Relaxed structures: BiTeI

One point defect at a time was put into BiTeI: I-on-Te antisite; Bi vacancy; H interstitial. The perfect cell has 27 atoms. Its lattice was held, and the atoms relaxed.

BiTeI (P3m1), relaxed in PBE+D3(BJ) (VASP):
{"group": "P3m1", "cell": {"a": 4.342, "c": 6.822}, "sites": [["Bi", "1a", 0, 0, 0.0792], ["I", "1b", "1/3", "2/3", 0.7722], ["Te", "1c", "2/3", "1/3", 0.3293]]}

A neutral I-on-Te antisite in BiTeI (P3m1), 27-atom cell, spin-polarized, relaxed in r2SCAN+D3(BJ) (VASP):
{"group": "R3m", "cell": {"a": 13.087, "c": 21.051}, "sites": [["Bi", "9b", 0.2181, 0.4363, 0.7546], ["Bi", "9b", 0.2215, 0.4429, 0.4161], ["Bi", "9b", 0.2216, 0.1108, 0.4185], ["I", "3a", 0, 0, 0.9951], ["I", "9b", 0.1053, 0.5526, 0.5174], ["I", "9b", 0.1098, 0.5549, 0.8514], ["I", "9b", 0.1109, 0.2217, 0.5168], ["Te", "3a", 0, 0, 0.3379], ["Te", "3a", 0, 0, 0.6703], ["Te", "18c", 0.0001, 0.3346, 0.3384]]}

A neutral I-on-Te antisite in BiTeI (P3m1), 27-atom cell, spin-polarized, relaxed in PBE+D3(BJ) (VASP):
{"group": "R3m", "cell": {"a": 13.026, "c": 20.465}, "sites": [["Bi", "9b", 0.2181, 0.4361, 0.7551], ["Bi", "9b", 0.2213, 0.1106, 0.4183], ["Bi", "9b", 0.2215, 0.443, 0.4157], ["I", "3a", 0, 0, 0.9944], ["I", "9b", 0.108, 0.554, 0.5203], ["I", "9b", 0.1094, 0.5547, 0.8545], ["I", "9b", 0.1106, 0.5553, 0.1866], ["Te", "3a", 0, 0, 0.3344], ["Te", "3a", 0, 0, 0.6666], ["Te", "18c", 0.0016, 0.334, 0.6685]]}

A neutral Bi vacancy in BiTeI (P3m1), 27-atom cell, spin-polarized, relaxed in r2SCAN+D3(BJ) (VASP):
{"group": "R3m", "cell": {"a": 13.087, "c": 21.051}, "sites": [["Bi", "3a", 0, 0, 0.6391], ["Bi", "3a", 0, 0, 0.9744], ["Bi", "18c", 0.0033, 0.3365, 0.9747], ["I", "9b", 0.2197, 0.1098, 0.4037], ["I", "9b", 0.2217, 0.4434, 0.4073], ["I", "9b", 0.2222, 0.1111, 0.073], ["Te", "9b", 0.1069, 0.5535, 0.8916], ["Te", "9b", 0.1104, 0.5552, 0.5605], ["Te", "9b", 0.1111, 0.2222, 0.5604]]}

A neutral Bi vacancy in BiTeI (P3m1), 27-atom cell, spin-polarized, relaxed in PBE+D3(BJ) (VASP) (doubtful):
{"group": "R3m", "cell": {"a": 13.026, "c": 20.465}, "sites": [["Bi", "3a", 0, 0, 0.6371], ["Bi", "3a", 0, 0, 0.9747], ["Bi", "18c", 0.0001, 0.3254, 0.3066], ["I", "9b", 0.2197, 0.4395, 0.0771], ["I", "9b", 0.2214, 0.4427, 0.41], ["I", "9b", 0.2215, 0.4429, 0.74], ["Te", "9b", 0.1, 0.2, 0.2261], ["Te", "9b", 0.1096, 0.5548, 0.5564], ["Te", "9b", 0.1101, 0.555, 0.2236]]}

A neutral H interstitial in BiTeI (P3m1), 27-atom cell, relaxed in r2SCAN+D3(BJ) (VASP):
28
Lattice="6.5437 -3.778 7.017 0 -7.556 -7.017 6.5437 3.778 -7.017" pbc="T T T"
Te 2.246 -6.284 -9.274
Te 6.597 -6.284 -9.262
Te 4.393 -2.53 -9.243
Bi 6.597 -3.79 -7.55
I 4.428 -5.035 -5.477
I 8.767 -5.035 -5.477
I 6.597 -1.233 -5.502
H 0.054 -3.899 -3.654
Te 0.054 -2.544 -2.359
Te 4.405 -10.062 -2.257
Te 4.422 -2.51 -2.26
Te 8.772 -2.51 -2.26
Te 2.258 -6.308 -2.226
Te 6.597 -6.308 -2.243
Bi 4.404 -7.571 -0.572
Bi 8.791 -7.571 -0.572
Bi 2.232 -3.752 -0.58
Bi 6.597 -3.776 -0.559
Bi 10.963 -3.752 -0.58
Bi 4.41 0.002 -0.563
Bi 8.784 0.002 -0.563
I 4.402 -5.017 1.511
I 8.792 -5.017 1.511
I 6.597 -1.263 1.524
I 2.246 -1.249 1.53
I 10.949 -1.249 1.53
I 6.597 -8.891 1.716
Bi 6.597 -3.654 6.512

A neutral H interstitial in BiTeI (P3m1), 27-atom cell, relaxed in PBE+D3(BJ) (VASP):
28
Lattice="6.5128 -3.7602 6.8216 0 -7.5204 -6.8216 6.5128 3.7602 -6.8216" pbc="T T T"
Te 2.244 -6.26 -9.097
Te 6.566 -6.246 -9.067
Te 4.382 -2.501 -9.044
Bi 6.566 -3.76 -7.338
I 4.395 -5.007 -5.265
I 8.737 -5.007 -5.265
I 6.566 -1.228 -5.267
H 0.053 -3.925 -3.538
Te 4.375 -10.02 -2.275
Te 6.566 -6.272 -2.257
Te 0.053 -2.514 -2.3
Te 4.396 -2.5 -2.252
Te 8.736 -2.5 -2.252
Te 2.237 -6.261 -2.223
Bi 4.386 -7.538 -0.572
Bi 8.747 -7.538 -0.572
Bi 6.566 -3.76 -0.545
Bi 2.227 -3.73 -0.536
Bi 10.906 -3.73 -0.536
Bi 4.392 0.009 -0.549
Bi 8.74 0.009 -0.549
I 4.395 -5.016 1.535
I 8.738 -5.016 1.535
I 6.566 -1.255 1.544
I 2.229 -1.226 1.555
I 10.903 -1.226 1.555
I 6.566 -8.879 1.662
Bi 6.566 -3.64 6.306
